MgSc2Se4 (R-3m)

MgSc2Se4 was derived from MgAl2Se4 (R-3m) by replacing Al by Sc.

HSE06+D3: hybrid DFT (VASP), gave the structure
r2SCAN+D3(BJ): meta-GGA DFT (our DFT code), relaxed for itself
RPA@r2SCAN: random-phase approximation (VASP), at the HSE06+D3 geometry

Computing times, on virtual CPUs of a shared AMD EPYC server
Method | k-points | One run
HSE06+D3 (VASP) | 4×4×4 | not given
r2SCAN+D3(BJ) (our DFT code) | 7×7×7 | 42 s on 1 CPU
r2SCAN+rVV10 (our DFT code) | 7×7×7 | 33 s on 1 CPU
RS-DDH (VASP) | 4×4×4 | not given
RPA@r2SCAN (VASP) | n/a | not given
One run is the wall time to compute the 7-atom cell from scratch, at fixed geometry with those k-points, plus any analysis of its bands, orbitals and charges, which differs between methods. One run of RS-DDH (VASP) leaves out the run for its permittivity. Semilocal runs correct the energies, forces and stresses of HSE06+D3 (VASP) for a coarse k-mesh, and a single run's time leaves them out. The RPA's time for a cell covers about twenty starts of its program, on the primitive cell and several k-meshes, which count as one run.

A machine-learned potential finds that this structure, once disturbed, distorts and gains at least 232 meV per atom. The RPA's numerical error is about 5 meV per atom in a crystal with a clear gap and 15 in one without, or at times three times that, so it doesn't resolve smaller differences. HSE06+D3 (VASP): In tests on layered crystals, this functional mostly had a layer's own lattice within 1%, but put the layers 2 to 3% too far apart. The HSE06+D3 k-mesh is coarse, which can put its gap about 0.05 eV off.

The crystal is trigonal, R-3m (No. 166, hexagonal axes), with a = 4.139 Å, c = 39.258 Å. Its sites are Mg 3a (0, 0, 0); Sc 6c (0, 0, 0.2358); Se 6c (0, 0, 0.1236), 6c (0, 0, 0.2984).

Property | Method and value
Band gap (eV) | HSE06+D3 gives 2.38, r2SCAN+D3(BJ) gives 1.75
Formation energy (eV/atom) | r2SCAN+D3(BJ) gives −1.586, RPA@r2SCAN gives −1.534
Volume per atom (Å³) | HSE06+D3 gives 27.73, r2SCAN+D3(BJ) gives 27.23
Harmonic-mean electron mass (m_e) | r2SCAN+D3(BJ) gives 1.848
Harmonic-mean hole mass (m_e) | r2SCAN+D3(BJ) gives 1.17
Highest TO phonon at Γ (cm⁻¹) | HSE06+D3 gives 370, r2SCAN+D3(BJ) gives 365

In HSE06+D3 the gap is indirect; the valence edge is mainly Se p.

A sample of this composition has been made, with a cell that fits Fd-3m (quoted by Glaser et al., 2024).

At 0 K, HSE06+D3 finds no imaginary vibration at the zone centre, though the machine-learned potential PET-OMat-S+D3(BJ) finds it unstable against strain.